Relaxed structures: VMnSi4

Films of VMnSi4 with (100) faces were cut to different thicknesses. Each has the bulk's composition, and bare surfaces. Indices refer to the conventional cell of the ordered crystal (C2/m). On the tetragonal axes of the simpler crystal in which V and Mn aren't told apart, (100) is of the type {001}. The in-plane lattice was held at the bulk's, and all atoms relaxed.

The (100) surface of VMnSi4 (C2/m), 3.8 Å film, spin-polarized, relaxed in PBEsol (Quantum ESPRESSO):
6
Lattice="6.1556 0 0 0 3.0662 0 0 0 15.4901" pbc="T T F"
Si 3.225 0 6.534
Si 6.011 0 6.534
V 1.54 1.533 7.745
Mn 4.618 1.533 7.745
Si 3.225 0 8.956
Si 6.011 0 8.956

The (100) surface of VMnSi4 (C2/m), 7.5 Å film, relaxed in PBEsol (Quantum ESPRESSO) (doubtful):
12
Lattice="6.1556 0 0 0 3.0662 0 0 0 19.2579" pbc="T T F"
Si 3.375 0 6.484
Si 5.845 0 6.482
V 1.557 1.533 7.577
Mn 4.606 1.533 7.966
Si 0.022 0 8.943
Si 3.05 0 8.971
Si 1.57 1.533 10.287
Si 4.598 1.533 10.315
Mn 0.014 0 11.292
V 3.062 0 11.681
Si 1.245 1.533 12.774
Si 4.93 1.533 12.776

The (100) surface of VMnSi4 (C2/m), 11.3 Å film, relaxed in PBEsol (Quantum ESPRESSO) (doubtful):
18
Lattice="6.1556 0 0 0 3.0662 0 0 0 23.0257" pbc="T T F"
Si 5.814 0 6.419
Si 3.389 0 6.462
V 1.531 1.533 7.558
Mn 4.629 1.533 7.973
Si 0.025 0 8.926
Si 3.062 0 8.956
Si 1.524 1.533 10.258
Si 4.638 1.533 10.296
Mn 0.002 0 11.513
V 3.08 0 11.513
Si 1.522 1.533 12.73
Si 4.635 1.533 12.768
Si 3.098 0 14.07
Si 6.135 0 14.1
Mn 1.531 1.533 15.053
V 4.629 1.533 15.467
Si 0.345 0 16.607
Si 2.771 0 16.564

The (100) surface of VMnSi4 (C2/m), 15.1 Å film, relaxed in PBEsol (Quantum ESPRESSO) (doubtful):
24
Lattice="6.1556 0 0 0 3.0662 0 0 0 26.7936" pbc="T T F"
Si 5.825 0 6.437
Si 3.38 0 6.475
V 1.531 1.533 7.582
Mn 4.63 1.533 7.972
Si 0.024 0 8.935
Si 3.065 0 8.961
Si 1.527 1.533 10.251
Si 4.635 1.533 10.302
Mn 0.023 0 11.522
V 3.061 0 11.516
Si 1.534 1.533 12.742
Si 4.634 1.533 12.753
Si 3.066 0 14.04
Si 0.01 0 14.052
Mn 1.521 1.533 15.271
V 4.639 1.533 15.278
Si 0.017 0 16.543
Si 3.065 0 16.492
Si 4.635 1.533 17.833
Si 1.52 1.533 17.859
Mn 3.069 0 18.821
V 0.013 0 19.212
Si 4.319 1.533 20.318
Si 1.875 1.533 20.357
